Relaxed structures: CdTe

A uniaxial stress strained CdTe along [001]. Positive strain is tensile. The atoms and the rest of the lattice relaxed, so that the only stress is the imposed one.

CdTe (F-43m), -1% uniaxial strain along [001], relaxed in r2SCAN (VASP):
{"group": "I-4m2", "cell": {"a": 4.656, "c": 6.493}, "sites": [["Cd", "2a", 0, 0, 0], ["Te", "2c", 0, 0.5, 0.25]]}

CdTe (F-43m), -0.5% uniaxial strain along [001], relaxed in r2SCAN (VASP):
{"group": "I-4m2", "cell": {"a": 4.647, "c": 6.525}, "sites": [["Cd", "2a", 0, 0, 0], ["Te", "2d", 0, 0.5, 0.75]]}

CdTe (F-43m), +0.5% uniaxial strain along [001], relaxed in r2SCAN (VASP):
{"group": "I-4m2", "cell": {"a": 4.628, "c": 6.591}, "sites": [["Cd", "2a", 0, 0, 0], ["Te", "2d", 0, 0.5, 0.75]]}

CdTe (F-43m), +1% uniaxial strain along [001], other dimensions held, relaxed in r2SCAN (VASP):
{"group": "I-4m2", "cell": {"a": 4.637, "c": 6.624}, "sites": [["Cd", "2a", 0, 0, 0], ["Te", "2d", 0, 0.5, 0.75]]}
